Crystal record: Mg2Ti3C (Cmmm)

Mg2Ti3C was built from Mg2Sc3C (Cmmm) by replacing Sc by Ti.

How was it computed?
The geometry is from r2SCAN (VASP, 520 eV cutoff) under symmetry constraints. Values from PBEsol (Quantum ESPRESSO), the machine-learned potential SevenNet-l3i5 and BEEF-vdW (VASP) follow a separate relaxation.

Computing times, on virtual CPUs of a shared Intel Xeon server
Method | k-points | One run
r2SCAN (VASP) | 9×9×12 | not given
PBEsol (Quantum ESPRESSO) | 9×9×12 | 2 min on 8 CPUs
BEEF-vdW (VASP) | 9×9×12 | not given
SevenNet-l3i5 | n/a | under 1 s on 1 CPU
PBEsol+DMFT (w2dynamics) | 12×8×8 | not given
One run is the wall time to compute the 6-atom cell from scratch, at fixed geometry with those k-points, plus any analysis of its bands, orbitals and charges, which differs between methods. DMFT's k-points and times are for primitive cells, which can have fewer atoms, and one run covers its bands and all the iterations of its loop.

A machine-learned potential finds that this structure, once disturbed, distorts and gains at least 35 meV per atom. The formation energy's elemental references include diamond-cubic C. BEEF-vdW is a GGA with nonlocal correlation for dispersion forces, fitted with surface chemistry in mind. The density of states is a broadened average over interpolated bands, and can be 20% or more from the value at the Fermi level itself.

Where are the atoms?
The crystal is orthorhombic (Cmmm). Its primitive cell in POSCAR format:
Mg2Ti3C
1.0
2.1392 -7.585 0
2.1392 7.585 0
0 0 3.0933
C Mg Ti
1 2 3
Direct
0.5 0.5 0
0.8068 0.1932 0
0.1932 0.8068 0
0 0 0
0.5933 0.4067 0.5
0.4067 0.5933 0.5

What does the calculation predict?
Property | r2SCAN | PBEsol | SevenNet-l3i5 | BEEF-vdW
Formation energy (eV/atom) | −0.309 | −0.272 | −0.295 | −0.245
Volume per atom (Å³) | 16.73 | 16.47 | 17.05 | 16.89
Density of states at E_F (states/eV per atom) | 0.59 | 0.66 | n/a | 0.69

It has no band gap in r2SCAN, and the states at the Fermi level are mainly Ti d. Dynamical mean-field theory (PBEsol+DMFT in w2dynamics; U = 3.7 eV and J = 0.57 eV on Ti d) describes the paramagnet at 600 K. Such results depend on U and J. The paramagnet is a Fermi liquid. It has a mass enhancement of 1.2 and no large unscreened d moment.

What is known of its stability?
At 0 K, SevenNet-l3i5 finds it unstable, with imaginary vibration at the zone centre (down to 68i cm⁻¹).